Relaxed structures: Ta2O5

The amount of N in Ta2O5 was varied, by putting it in place of one O atom (site 1 of 3) in cells of 28 and 7 atoms. In each cell the atoms and the lattice relaxed.

Ta2O5 (C2/m), relaxed in r2SCAN (VASP):
{"group": "C2/m", "cell": {"a": 8.44, "b": 6.802, "c": 5.553, "beta": 129.79}, "sites": [["O", "2d", 0, 0.5, 0.5], ["O", "4e", 0.25, 0.25, 0], ["O", "4i", 0.089, 0, 0.2886], ["Ta", "4i", 0.2199, 0, 0.1201]]}

Ta2O5 (C2/m), relaxed in PBEsol (GPAW):
{"group": "C2/m", "cell": {"a": 8.568, "b": 6.715, "c": 5.825, "beta": 131.27}, "sites": [["O", "2d", 0, 0.5, 0.5], ["O", "4e", 0.25, 0.25, 0], ["O", "4i", 0.0903, 0, 0.2792], ["Ta", "4i", 0.2189, 0, 0.1192]]}

N substituting for O (site 1 of 3) in Ta2O5 (C2/m), 5% N, spin-polarized, relaxed in r2SCAN (VASP):
{"group": "C2/m", "cell": {"a": 11.532, "b": 13.476, "c": 8.54, "beta": 130.42}, "sites": [["N", "2d", 0, 0.5, 0.5], ["O", "2c", 0, 0, 0.5], ["O", "4g", 0, 0.255, 0], ["O", "4i", 0.1024, 0, 0.9016], ["O", "4i", 0.1152, 0.5, 0.9099], ["O", "8j", 0.1107, 0.2531, 0.4141], ["O", "8j", 0.2374, 0.1233, 0.2462], ["O", "8j", 0.2478, 0.125, 0.7485], ["Ta", "4i", 0.1867, 0, 0.7775], ["Ta", "4i", 0.1998, 0.5, 0.7857], ["Ta", "8j", 0.1868, 0.2513, 0.2791]]}

N substituting for O (site 1 of 3) in Ta2O5 (C2/m), 5% N, spin-polarized, relaxed in PBEsol (GPAW):
{"group": "C2/m", "cell": {"a": 11.995, "b": 13.344, "c": 8.655, "beta": 131.85}, "sites": [["N", "2c", 0, 0, 0.5], ["O", "2d", 0, 0.5, 0.5], ["O", "4g", 0, 0.2454, 0], ["O", "4i", 0.1067, 0.5, 0.9004], ["O", "4i", 0.1175, 0, 0.9067], ["O", "8j", 0.114, 0.2474, 0.4118], ["O", "8j", 0.2389, 0.3766, 0.2472], ["O", "8j", 0.2482, 0.3751, 0.7492], ["Ta", "4i", 0.188, 0.5, 0.7792], ["Ta", "4i", 0.1996, 0, 0.7855], ["Ta", "8j", 0.1882, 0.2487, 0.2805]]}
